Ti2Ru2C3N (Cmmm)

This crystal was built from Ti2Nb2C3N (Cmmm; itself made from TiC by substitution) by replacing Nb by Ru.

r2SCAN: meta-GGA DFT (our DFT code), gave the structure
HSE06: hybrid DFT (our DFT code), relaxed for itself
PBEsol: plane-wave DFT (our DFT code), relaxed for itself
PET-MAD-S 1.6: machine-learned potential, relaxed for itself

Computing times, on virtual CPUs of a shared AMD EPYC server
Method | k-points | One run
r2SCAN (our DFT code) | 7×7×11 | 46 s on 1 CPU
r2SCAN (VASP) | 7×7×11 | not given
PBEsol (our DFT code) | 7×7×11 | 30 s on 1 CPU
r2SCAN (our DFT code, second run) | 7×7×11 | 29 s on 1 CPU
HSE12s (our DFT code) | 6×6×9 | 78 s on 2 CPUs
HSE06 (our DFT code) | 6×6×9 | 92 s on 2 CPUs
PET-MAD-S 1.6 | n/a | under 1 s on 1 CPU
One run is the wall time to compute the 8-atom cell from scratch, at fixed geometry with those k-points, plus any analysis of its bands, orbitals and charges, which differs between methods.

A machine-learned potential finds that this structure, once disturbed, distorts and gains at least 7 meV per atom. The formation energy's elemental references include diamond-cubic C. HSE06 tends to make a metal's bands too wide and its moments too large, so a GGA is often nearer to measurement. The density of states is a broadened average over interpolated bands, and can be 20% or more from the value at the Fermi level itself.

Property | Method and value
Formation energy (eV/atom) | r2SCAN gives −0.274, HSE06 gives −0.216, PBEsol gives −0.213, PET-MAD-S 1.6 gives −0.292
Volume per atom (Å³) | r2SCAN gives 10.12, HSE06 gives 9.95, PBEsol gives 9.88, PET-MAD-S 1.6 gives 10.07
Bulk modulus (GPa) | PET-MAD-S 1.6 gives 248
Density of states at E_F (states/eV per atom) | r2SCAN gives 0.63, HSE06 gives 0.38, PBEsol gives 0.66

It has no band gap in r2SCAN, and the states at the Fermi level are mainly Ru d. It has none in HSE12s or HSE06 either.

At 0 K, PBEsol finds it unstable, with imaginary vibration at the zone centre (down to 175i cm⁻¹).

{"space_group": "Cmmm (No. 65)", "abc_angstrom": [6.135, 8.6, 3.068], "angles": [90, 90, 90], "sites": [["C", "4e", 0.25, 0.25, 0], ["C", "2c", 0, 0.5, 0.5], ["N", "2d", 0, 0, 0.5], ["Ti", "4j", 0, 0.2277, 0.5], ["Ru", "4g", 0.2899, 0, 0]]}